Relaxed structures: In2PSb

In In2PSb, one Sb atom in 7 was replaced by S, Sn or Te. All runs used one cell of 28 atoms, in which the atoms and the lattice relaxed.

S substituting for Sb in In2PSb (R3m), 1 in 7, relaxed in PBEsol (VASP):
{"group": "R3", "cell": {"a": 11.529, "c": 21.499}, "sites": [["In", "3a", 0, 0, 0.3539], ["In", "3a", 0, 0, 0.8644], ["In", "9b", 0.0433, 0.2261, 0.5296], ["In", "9b", 0.0442, 0.237, 0.0149], ["In", "9b", 0.1413, 0.7127, 0.3502], ["In", "9b", 0.1504, 0.7237, 0.8667], ["P", "3a", 0, 0, 0.9823], ["P", "9b", 0.0454, 0.2333, 0.6481], ["P", "9b", 0.1441, 0.7159, 0.9852], ["S", "3a", 0, 0, 0.4827], ["Sb", "9b", 0.0572, 0.2425, 0.1464], ["Sb", "9b", 0.141, 0.717, 0.4812]]}

Sn substituting for Sb in In2PSb (R3m), 1 in 7, relaxed in PBEsol (VASP):
{"group": "R3", "cell": {"a": 11.515, "c": 21.794}, "sites": [["In", "3a", 0, 0, 0.0776], ["In", "3a", 0, 0, 0.5625], ["In", "9b", 0.0477, 0.8092, 0.745], ["In", "9b", 0.0478, 0.8079, 0.2307], ["In", "9b", 0.1438, 0.4275, 0.078], ["In", "9b", 0.1474, 0.4351, 0.5617], ["P", "3a", 0, 0, 0.4458], ["P", "9b", 0.0472, 0.8091, 0.1142], ["P", "9b", 0.1419, 0.4274, 0.4452], ["Sb", "9b", 0.0515, 0.8119, 0.615], ["Sb", "9b", 0.1414, 0.427, 0.9481], ["Sn", "3a", 0, 0, 0.9507]]}

Te substituting for Sb in In2PSb (R3m), 1 in 7, relaxed in PBEsol (VASP):
{"group": "R3", "cell": {"a": 11.633, "c": 21.626}, "sites": [["In", "3a", 0, 0, 0.2778], ["In", "3a", 0, 0, 0.7986], ["In", "9b", 0.0481, 0.8092, 0.4601], ["In", "9b", 0.0509, 0.8118, 0.9437], ["In", "9b", 0.1364, 0.4207, 0.2765], ["In", "9b", 0.1424, 0.4299, 0.7935], ["P", "3a", 0, 0, 0.1601], ["P", "9b", 0.0491, 0.8094, 0.8259], ["P", "9b", 0.1441, 0.4299, 0.1593], ["Sb", "9b", 0.0463, 0.8084, 0.329], ["Sb", "9b", 0.1462, 0.4288, 0.6624], ["Te", "3a", 0, 0, 0.6619]]}
